Computed properties of Pt4Se4Te3S (P3m1)

Pt4Se4Te3S was derived from PtSeTe (P3m1; itself made from PtSe2 by substitution) by replacing 25% of the Te by S in an ordered pattern.

Structure relaxed by PBE+D3(BJ) in the program VASP.

Computing times, on virtual CPUs of a shared server
Method | k-points | One run
PBE+D3(BJ) (VASP) | 7×5×5 | 4.1 min on 1 CPU
One run is the wall time to compute the 12-atom cell from scratch, at fixed geometry with those k-points, plus any analysis of its bands, orbitals and charges, which differs between methods.

The density of states is a broadened average over interpolated bands, and can be 20% or more from the value at the Fermi level itself. The formation energy's elemental references include the S8 molecule.

data_Pt4Se4Te3S
_symmetry_space_group_name_H-M 'P3m1'
_symmetry_Int_Tables_number 156
_cell_length_a 7.709
_cell_length_b 7.709
_cell_length_c 4.929
_cell_angle_alpha 90
_cell_angle_beta 90
_cell_angle_gamma 120
loop_
_atom_site_label
_atom_site_fract_x
_atom_site_fract_y
_atom_site_fract_z
Se1 0.1664 0.3328 0.7279
Se2 0.6667 0.3333 0.7668
S1 0.3333 0.6667 0.2167
Te1 0.3313 0.1656 0.2832
Pt1 0.0091 0.5045 0.9975
Pt2 0 0 0.9907

Its PBE+D3(BJ) energy of mixing from PtSeTe and PtSeS in the P3m1 structure is +15 meV/atom.

Property | PBE+D3(BJ)
Formation energy (eV/atom) | −0.377
Volume per atom (Å³) | 21.14
Density of states within 0.4 eV of E_F (states/eV per atom) | 0.31

It has no band gap in PBE+D3(BJ).